Computed properties of Sc2NbVMg4Sb4 (C222)

This crystal was modelled from ScVAl2Sb2 (F222; itself made from TiSi2 by substitution) by replacing 50% of the V by Nb in an ordered pattern, then replacing Al by Mg.

The geometry is from PBEsol (VASP, 500 eV cutoff) under symmetry constraints. Values from the machine-learned potential PET-OMat-S follow a separate relaxation.

Computing times, on virtual CPUs of a shared server
Method | k-points | One run
PBEsol (VASP) | 7×5×5 | 3.1 min on 8 CPUs
PET-OMat-S | n/a | under 1 s on 1 CPU
One run is the wall time to compute the 12-atom cell from scratch, at fixed geometry with those k-points, plus any analysis of its bands, orbitals and charges, which differs between methods.

A machine-learned potential finds that this structure, once disturbed, distorts and gains at least 7 meV per atom. The density of states is a broadened average over interpolated bands, and can be 20% or more from the value at the Fermi level itself. The spins were started parallel, and another order may lie lower.

data_Sc2NbVMg4Sb4
_symmetry_space_group_name_H-M 'C222'
_symmetry_Int_Tables_number 21
_cell_length_a 9.357
_cell_length_b 9.791
_cell_length_c 5.487
_cell_angle_alpha 90
_cell_angle_beta 90
_cell_angle_gamma 90
loop_
_atom_site_label
_atom_site_fract_x
_atom_site_fract_y
_atom_site_fract_z
Mg1 0.3352 0 0.5
Mg2 0.1733 0 0
Sc1 0.25 0.25 0.2481
Nb1 0 0.5 0
V1 0 0 0.5
Sb1 0.0826 0.2467 0.751

Formation energy (eV/atom): PBEsol gives −0.099, PET-OMat-S gives −0.079
Spin moment per atom (μB): PBEsol gives 0.27
Volume per atom (Å³): PBEsol gives 20.94, PET-OMat-S gives 21.63
Density of states within 0.4 eV of E_F (states/eV per atom): PBEsol gives 0.82

It has no band gap in PBEsol, and the states at the Fermi level are mainly Sc d, V d and Nb d.

At 0 K, PET-OMat-S finds it unstable against strain.